Relaxed structures: CdZnS2

One point defect at a time was put into CdZnS2: Zn-on-S antisite; Cd-on-Zn antisite; O interstitial. The perfect cell has 32 atoms. Its lattice was held, and the atoms relaxed.

A neutral Zn-on-S antisite in CdZnS2 (P-4m2), 32-atom cell, relaxed in PBEsol (VASP):
{"group": "Fmm2", "cell": {"a": 15.736, "b": 15.736, "c": 11.323}, "sites": [["Cd", "8c", 0, 0.0909, 0.0982], ["Cd", "8c", 0, 0.1361, 0.6359], ["Cd", "16e", 0.2394, 0.1266, 0.1265], ["S", "4a", 0, 0, 0.7561], ["S", "8b", 0.25, 0.25, 0.2633], ["S", "8c", 0, 0.2258, 0.2524], ["S", "8d", 0.2368, 0, 0.2638], ["S", "16e", 0.1262, 0.1266, 0.9709], ["S", "16e", 0.1279, 0.1304, 0.5018], ["Zn", "4a", 0, 0, 0.2949], ["Zn", "8d", 0.1302, 0, 0.8625], ["Zn", "8d", 0.1306, 0, 0.4128], ["Zn", "16e", 0.1221, 0.2447, 0.3687]]}

A neutral Cd-on-Zn antisite in CdZnS2 (P-4m2), 32-atom cell, relaxed in PBEsol (VASP):
{"group": "I-42m", "cell": {"a": 11.127, "c": 11.323}, "sites": [["Cd", "2a", 0, 0, 0], ["Cd", "16j", 0.0009, 0.2529, 0.2519], ["S", "8i", 0.1233, 0.1233, 0.3869], ["S", "8i", 0.1339, 0.1339, 0.88], ["S", "16j", 0.1244, 0.3746, 0.1108], ["Zn", "2b", 0, 0, 0.5], ["Zn", "4c", 0, 0.5, 0], ["Zn", "8i", 0.2467, 0.2467, 0.4998]]}

A neutral O interstitial in CdZnS2 (P-4m2), 32-atom cell, relaxed in PBEsol (VASP):
33
Lattice="0 -7.8681 5.6617 0 7.8681 5.6617 -7.8681 0 -5.6617" pbc="T T T"
S -5.454 0.017 -1.584
S -5.934 -3.969 -1.212
S -1.971 -0.051 -1.222
O -6.954 0.543 -1.215
S -5.943 3.916 -1.193
Zn -3.933 -3.916 -0.001
Zn -3.961 3.879 0.045
Zn -3.882 -0.023 0.115
Zn -0.042 -0.033 0.07
S -7.861 -1.975 1.287
S -3.96 -1.999 1.336
S -3.968 1.94 1.349
Cd -5.91 -5.705 2.716
Cd -5.877 5.766 2.807
Cd -1.961 5.879 2.842
Cd -2.071 -5.928 2.929
Cd -5.924 -1.988 2.899
Cd -1.993 -1.991 2.898
Cd -5.952 1.935 2.885
Cd -1.981 1.928 2.919
S -2.012 -3.955 4.446
S -5.988 -0.026 4.442
S -2.154 -0.035 4.443
S -1.97 3.936 4.414
Zn -0.051 -3.954 5.688
Zn -4.065 -0.026 5.718
Zn -0.051 3.895 5.736
Zn -0.302 0.021 5.833
S -3.916 -2.017 6.934
S -3.918 1.987 6.895
S -0.068 -5.912 6.958
S -0.029 5.876 7.004
S -0.096 1.986 7.068
